Computed properties of Ti2V3Rh (R-3m)

Ti2V3Rh was derived from Hf2V3Rh (R-3m) by replacing Hf by Ti.

How was it computed?
Our DFT code relaxed the cell in r2SCAN, with our DFT code's soft PAW datasets, plane waves to 500 eV, Gaussian smearing of 0.1 eV. A copy was also relaxed with the hybrid HSE06 (our DFT code), PBEsol (our DFT code) and the machine-learned potential SevenNet-0.

Computing times, on virtual CPUs of a shared AMD EPYC server
Method | k-points | One run
r2SCAN (our DFT code) | 8×8×8 | 32 s on 1 CPU
PBEsol (our DFT code) | 8×8×8 | 24 s on 1 CPU
r2SCAN+D3(BJ)-ATM (our DFT code) | 8×8×8 | 23 s on 1 CPU
OFR2 (VASP) | 8×8×8 | not given
HSE06 (our DFT code) | 7×7×7 | 32 s on 4 CPUs
SevenNet-0 | n/a | under 1 s on 1 CPU
PBEsol+DMFT (w2dynamics) | 10×10×10 | not given
One run is the wall time to compute the 6-atom cell from scratch, at fixed geometry with those k-points, plus any analysis of its bands, orbitals and charges, which differs between methods. DMFT's k-points and times are for primitive cells, which can have fewer atoms, and one run covers its bands and all the iterations of its loop.

HSE06 tends to make a metal's bands too wide and its moments too large, so a GGA is often nearer to measurement. The density of states is a broadened average over interpolated bands, and can be 20% or more from the value at the Fermi level itself.

What does the calculation predict?
Property | r2SCAN | HSE06 | PBEsol | SevenNet-0
Formation energy (eV/atom) | −0.308 | −0.356 | −0.285 | −0.256
Volume per atom (Å³) | 14.78 | 14.57 | 14.45 | 15.08
Bulk modulus (GPa) | 185 | 198 | 188 | 159
Density of states at E_F (states/eV per atom) | 0.54 | 0.29 | 0.67 | n/a
Shear modulus (GPa) | 74 | 83 | 71 | 32
Debye temperature from elasticity (K) | 455 | 481 | 444 | 305
Highest phonon at Γ (cm⁻¹) | n/a | 404 | 399 | 258

It has no band gap in r2SCAN, and the states at the Fermi level are mainly V d and Ti d. It has none in HSE06 either. Dynamical mean-field theory (PBEsol+DMFT in w2dynamics; U = 4.5 eV and J = 0.67 eV on Rh d; U = 3.7 eV and J = 0.57 eV on Ti d; U = 4.9 eV and J = 0.64 eV on V d) describes the paramagnet at 600 K. Such results depend on U and J. The paramagnet is a Fermi liquid. It has a mass enhancement of 1.2 and no large unscreened d moment.

What is known of its stability?
At 0 K, PBEsol finds no imaginary vibration at the zone centre.

Where are the atoms?
The crystal is trigonal (R-3m). Its primitive cell in POSCAR format:
Ti2V3Rh
1.0
2.4898 1.4375 4.1285
-2.4898 1.4375 4.1285
0 -2.8749 4.1285
V Rh Ti
3 1 2
Direct
0 0 0.5
0.5 0 0
0 0.5 0
0 0 0
0.3746 0.3746 0.3746
0.6254 0.6254 0.6254